Relaxed structures: LiNbO2

Films of LiNbO2 with (11-20) faces were cut to different thicknesses. Each has the bulk's composition, and bare surfaces. The in-plane lattice was held at the bulk's, and all atoms relaxed.

The (11-20) surface of LiNbO2 (P63/mmc), 4.3 Å film, relaxed in r2SCAN:
24
Lattice="10.435 0 0 0 5.0285 0 0 0 15.8704" pbc="T T F"
O 6.407 1.032 6.48
O 9.245 1.032 6.48
O 1.189 3.997 6.48
O 4.028 3.997 6.48
Nb 2.609 0.235 6.577
Li 0 2.514 6.583
Li 5.217 2.514 6.583
Nb 7.826 4.793 6.577
Li 0 0 7.935
Li 5.217 0 7.935
O 1.342 1.452 7.935
O 3.875 1.452 7.935
Nb 7.826 1.969 7.935
Nb 2.609 3.06 7.935
O 6.56 3.577 7.935
O 9.093 3.577 7.935
Nb 2.609 0.235 9.294
Li 0 2.514 9.288
Li 5.217 2.514 9.288
Nb 7.826 4.793 9.294
O 6.407 1.032 9.391
O 9.245 1.032 9.391
O 1.189 3.997 9.391
O 4.028 3.997 9.391

The (11-20) surface of LiNbO2 (P63/mmc), 4.3 Å film, relaxed in LDA:
24
Lattice="10.2251 0 0 0 4.9716 0 0 0 15.8704" pbc="T T F"
O 6.283 1.015 6.516
O 9.054 1.015 6.516
O 1.171 3.956 6.516
O 3.942 3.956 6.516
Nb 2.556 0.287 6.604
Li 0 2.486 6.629
Li 5.113 2.486 6.629
Nb 7.669 4.685 6.604
Li 0 0 7.935
Li 5.113 0 7.935
O 1.294 1.448 7.935
O 3.819 1.448 7.935
Nb 7.669 1.93 7.935
Nb 2.556 3.042 7.935
O 6.406 3.523 7.935
O 8.931 3.523 7.935
Li 0 2.486 9.241
Li 5.113 2.486 9.241
Nb 2.556 0.287 9.266
Nb 7.669 4.685 9.266
O 6.283 1.015 9.354
O 9.054 1.015 9.354
O 1.171 3.956 9.354
O 3.942 3.956 9.354

The (11-20) surface of LiNbO2 (P63/mmc), 5.7 Å film, relaxed in r2SCAN:
32
Lattice="10.435 0 0 0 5.0285 0 0 0 17.3056" pbc="T T F"
O 6.452 0.995 6.521
O 9.201 0.995 6.521
O 1.234 4.034 6.521
O 3.983 4.034 6.521
Nb 2.609 0.392 6.614
Nb 7.826 4.637 6.614
Li 0 2.514 6.717
Li 5.217 2.514 6.717
Li 0 0 7.75
Li 5.217 0 7.75
Nb 7.826 1.976 7.835
Nb 2.609 3.053 7.835
O 1.31 1.43 7.932
O 3.907 1.43 7.932
O 6.528 3.599 7.932
O 9.125 3.599 7.932
O 6.528 1.084 9.374
O 9.125 1.084 9.374
O 1.31 3.944 9.374
O 3.907 3.944 9.374
Nb 2.609 0.539 9.47
Nb 7.826 4.49 9.47
Li 0 2.514 9.555
Li 5.217 2.514 9.555
Li 0 0 10.589
Li 5.217 0 10.589
Nb 7.826 2.123 10.692
Nb 2.609 2.906 10.692
O 1.234 1.519 10.784
O 3.983 1.519 10.784
O 6.452 3.509 10.784
O 9.201 3.509 10.784

The (11-20) surface of LiNbO2 (P63/mmc), 5.7 Å film, relaxed in LDA:
32
Lattice="10.2251 0 0 0 4.9716 0 0 0 17.3056" pbc="T T F"
Nb 2.556 0.399 6.621
O 6.315 0.983 6.554
O 9.023 0.983 6.554
O 1.202 3.989 6.554
O 3.91 3.989 6.554
Nb 7.669 4.572 6.621
Li 0 2.486 6.735
Li 5.113 2.486 6.735
Li 0 0 7.76
Li 5.113 0 7.76
O 1.277 1.423 7.923
O 3.836 1.423 7.923
Nb 7.669 1.932 7.864
Nb 2.556 3.04 7.864
O 6.389 3.548 7.923
O 8.949 3.548 7.923
Nb 2.556 0.554 9.441
O 6.389 1.062 9.383
O 8.949 1.062 9.383
O 1.277 3.909 9.383
O 3.836 3.909 9.383
Nb 7.669 4.417 9.441
Li 0 2.486 9.545
Li 5.113 2.486 9.545
Li 0 0 10.571
Li 5.113 0 10.571
Nb 7.669 2.087 10.685
Nb 2.556 2.885 10.685
O 1.202 1.503 10.751
O 3.91 1.503 10.751
O 6.315 3.469 10.751
O 9.023 3.469 10.751

The (11-20) surface of LiNbO2 (P63/mmc), 7.2 Å film, relaxed in r2SCAN:
40
Lattice="10.435 0 0 0 5.0285 0 0 0 18.7408" pbc="T T F"
O 6.445 0.954 6.511
O 9.208 0.954 6.511
O 1.227 4.074 6.511
O 3.99 4.074 6.511
Nb 2.609 0.404 6.584
Li 0 2.514 6.645
Li 5.217 2.514 6.645
Nb 7.826 4.625 6.584
Li 0 0 7.826
Li 5.217 0 7.826
O 1.303 1.487 7.916
O 3.914 1.487 7.916
Nb 7.826 1.924 7.858
Nb 2.609 3.104 7.858
O 6.521 3.542 7.916
O 9.132 3.542 7.916
Nb 2.609 0.639 9.37
O 6.539 1.065 9.37
O 9.113 1.065 9.37
Li 0 2.514 9.37
Li 5.217 2.514 9.37
O 1.322 3.963 9.37
O 3.896 3.963 9.37
Nb 7.826 4.389 9.37
O 1.303 1.487 10.825
O 3.914 1.487 10.825
O 6.521 3.542 10.825
O 9.132 3.542 10.825
Li 0 0 10.915
Li 5.217 0 10.915
Nb 7.826 1.924 10.883
Nb 2.609 3.104 10.883
Li 0 2.514 12.096
Li 5.217 2.514 12.096
Nb 2.609 0.404 12.156
O 6.445 0.954 12.23
O 9.208 0.954 12.23
O 1.227 4.074 12.23
O 3.99 4.074 12.23
Nb 7.826 4.625 12.156

The (11-20) surface of LiNbO2 (P63/mmc), 7.2 Å film, relaxed in LDA:
40
Lattice="10.2251 0 0 0 4.9716 0 0 0 18.7408" pbc="T T F"
O 6.313 0.939 6.548
O 9.024 0.939 6.548
O 1.201 4.033 6.548
O 3.912 4.033 6.548
Nb 2.556 0.429 6.607
Nb 7.669 4.543 6.607
Li 0 2.486 6.697
Li 5.113 2.486 6.697
Li 0 0 7.853
Li 5.113 0 7.853
O 1.268 1.477 7.931
O 3.845 1.477 7.931
Nb 7.669 1.885 7.877
Nb 2.556 3.087 7.877
O 6.38 3.495 7.931
O 8.957 3.495 7.931
Nb 2.556 0.639 9.37
O 6.396 1.04 9.37
O 8.942 1.04 9.37
Li 0 2.486 9.37
Li 5.113 2.486 9.37
O 1.283 3.932 9.37
O 3.829 3.932 9.37
Nb 7.669 4.333 9.37
O 1.268 1.477 10.809
O 3.845 1.477 10.809
O 6.38 3.495 10.809
O 8.957 3.495 10.809
Li 0 0 10.888
Li 5.113 0 10.888
Nb 7.669 1.885 10.863
Nb 2.556 3.087 10.863
Li 0 2.486 12.044
Li 5.113 2.486 12.044
Nb 2.556 0.429 12.134
Nb 7.669 4.543 12.134
O 6.313 0.939 12.193
O 9.024 0.939 12.193
O 1.201 4.033 12.193
O 3.912 4.033 12.193
